Relaxed structures: TiW2Al6

Hydrostatic pressure was applied to TiW2Al6. The atoms and the lattice relaxed at each pressure.

TiW2Al6 (C222), unstable to distortion according to a learned potential, relaxed in SOGGA (VASP):
{"group": "C222", "cell": {"a": 4.855, "b": 8.415, "c": 6.796}, "sites": [["Al", "4g", 0, 0.1728, 0], ["Al", "8l", 0.247, 0.4131, 0.3393], ["Ti", "2b", 0, 0.5, 0], ["W", "4k", 0.25, 0.25, 0.6745]]}

TiW2Al6 (C222), at 3 GPa, relaxed in r2SCAN (VASP):
{"group": "C222", "cell": {"a": 4.849, "b": 8.374, "c": 6.769}, "sites": [["Al", "4g", 0, 0.1719, 0], ["Al", "8l", 0.2481, 0.413, 0.34], ["Ti", "2b", 0, 0.5, 0], ["W", "4k", 0.25, 0.25, 0.6761]]}

TiW2Al6 (C222), at 3 GPa, relaxed in PBEsol (VASP):
{"group": "C222", "cell": {"a": 4.83, "b": 8.369, "c": 6.765}, "sites": [["Al", "4g", 0, 0.1726, 0], ["Al", "8l", 0.2468, 0.4132, 0.3391], ["Ti", "2b", 0, 0.5, 0], ["W", "4k", 0.25, 0.25, 0.6746]]}

TiW2Al6 (C222), at 3 GPa, relaxed in SOGGA (VASP):
{"group": "C222", "cell": {"a": 4.82, "b": 8.353, "c": 6.76}, "sites": [["Al", "4g", 0, 0.1722, 0], ["Al", "8l", 0.2471, 0.4134, 0.3389], ["Ti", "2b", 0, 0.5, 0], ["W", "4k", 0.25, 0.25, 0.6742]]}

TiW2Al6 (C222), at 6 GPa, relaxed in r2SCAN (VASP):
{"group": "C222", "cell": {"a": 4.817, "b": 8.317, "c": 6.737}, "sites": [["Al", "4g", 0, 0.1714, 0], ["Al", "8l", 0.2482, 0.4133, 0.3397], ["Ti", "2b", 0, 0.5, 0], ["W", "4k", 0.25, 0.25, 0.6758]]}

TiW2Al6 (C222), at 6 GPa, relaxed in PBEsol (VASP):
{"group": "C222", "cell": {"a": 4.797, "b": 8.311, "c": 6.732}, "sites": [["Al", "4g", 0, 0.172, 0], ["Al", "8l", 0.247, 0.4135, 0.3388], ["Ti", "2b", 0, 0.5, 0], ["W", "4k", 0.25, 0.25, 0.6742]]}

TiW2Al6 (C222), at 6 GPa, relaxed in SOGGA (VASP):
{"group": "C222", "cell": {"a": 4.788, "b": 8.297, "c": 6.726}, "sites": [["Al", "4g", 0, 0.1718, 0], ["Al", "8l", 0.2473, 0.4137, 0.3385], ["Ti", "2b", 0, 0.5, 0], ["W", "4k", 0.25, 0.25, 0.6739]]}

TiW2Al6 (C222), at 9 GPa, relaxed in r2SCAN (VASP):
{"group": "C222", "cell": {"a": 4.787, "b": 8.266, "c": 6.706}, "sites": [["Al", "4g", 0, 0.171, 0], ["Al", "8l", 0.2483, 0.4135, 0.3393], ["Ti", "2b", 0, 0.5, 0], ["W", "4k", 0.25, 0.25, 0.6753]]}

TiW2Al6 (C222), at 9 GPa, relaxed in PBEsol (VASP):
{"group": "C222", "cell": {"a": 4.767, "b": 8.258, "c": 6.7}, "sites": [["Al", "4g", 0, 0.1716, 0], ["Al", "8l", 0.2471, 0.4137, 0.3384], ["Ti", "2b", 0, 0.5, 0], ["W", "4k", 0.25, 0.25, 0.674]]}

TiW2Al6 (C222), at 9 GPa, relaxed in SOGGA (VASP):
{"group": "C222", "cell": {"a": 4.758, "b": 8.246, "c": 6.695}, "sites": [["Al", "4g", 0, 0.1714, 0], ["Al", "8l", 0.2473, 0.4139, 0.3382], ["Ti", "2b", 0, 0.5, 0], ["W", "4k", 0.25, 0.25, 0.6735]]}

TiW2Al6 (C222), at 12 GPa, relaxed in r2SCAN (VASP):
{"group": "C222", "cell": {"a": 4.759, "b": 8.218, "c": 6.677}, "sites": [["Al", "4g", 0, 0.1706, 0], ["Al", "8l", 0.2483, 0.4137, 0.339], ["Ti", "2b", 0, 0.5, 0], ["W", "4k", 0.25, 0.25, 0.675]]}

TiW2Al6 (C222), at 12 GPa, relaxed in PBEsol (VASP):
{"group": "C222", "cell": {"a": 4.739, "b": 8.209, "c": 6.671}, "sites": [["Al", "4g", 0, 0.1712, 0], ["Al", "8l", 0.2472, 0.4139, 0.3381], ["Ti", "2b", 0, 0.5, 0], ["W", "4k", 0.25, 0.25, 0.6737]]}

TiW2Al6 (C222), at 12 GPa, relaxed in SOGGA (VASP):
{"group": "C222", "cell": {"a": 4.73, "b": 8.199, "c": 6.665}, "sites": [["Al", "4g", 0, 0.171, 0], ["Al", "8l", 0.2474, 0.4141, 0.3379], ["Ti", "2b", 0, 0.5, 0], ["W", "4k", 0.25, 0.25, 0.6732]]}
